Relaxed structures: In2CTe

The amount of Zn in In2CTe was varied, by putting it in place of one In atom (3-fold site) in cells of 28, 16 and 8 atoms. In each cell the atoms and the lattice relaxed.

Zn substituting for In (3-fold site) in In2CTe (R3m), 7.14% Zn, relaxed in PBEsol (VASP):
{"group": "R3", "cell": {"a": 10.324, "c": 21.768}, "sites": [["C", "3a", 0, 0, 0.6277], ["C", "9b", 0.0493, 0.2384, 0.2936], ["C", "9b", 0.1525, 0.7115, 0.6287], ["In", "3a", 0, 0, 0.5281], ["In", "9b", 0.048, 0.2338, 0.1938], ["In", "9b", 0.0513, 0.2424, 0.6428], ["In", "9b", 0.1413, 0.7174, 0.9768], ["In", "9b", 0.1463, 0.7129, 0.5295], ["Te", "3a", 0, 0, 0.1147], ["Te", "9b", 0.0472, 0.2388, 0.785], ["Te", "9b", 0.1402, 0.7116, 0.1191], ["Zn", "3a", 0, 0, 0.9718]]}

Zn substituting for In (3-fold site) in In2CTe (R3m), 12.5% Zn, relaxed in PBEsol (VASP):
{"group": "R3m", "cell": {"a": 7.739, "c": 21.853}, "sites": [["C", "3a", 0, 0, 0.6268], ["C", "9b", 0.0146, 0.5073, 0.6283], ["In", "3a", 0, 0, 0.5277], ["In", "9b", 0.0025, 0.5013, 0.9766], ["In", "9b", 0.1683, 0.3367, 0.8628], ["Te", "3a", 0, 0, 0.1162], ["Te", "9b", 0.1679, 0.3357, 0.4516], ["Zn", "3a", 0, 0, 0.9711]]}

Zn substituting for In (3-fold site) in In2CTe (R3m), 25% Zn, relaxed in PBEsol (VASP):
8
Lattice="-1.9031 -3.2962 0 1.9031 -3.2962 0 0 2.1975 14.5333" pbc="T T T"
Te 0 0 2.456
In 0 -4.395 4.194
C 0 -4.395 6.359
In 0 -2.197 6.759
Te 0 -2.197 9.839
In 0 0 11.654
C 0 0 13.799
Zn 0 -4.395 13.974
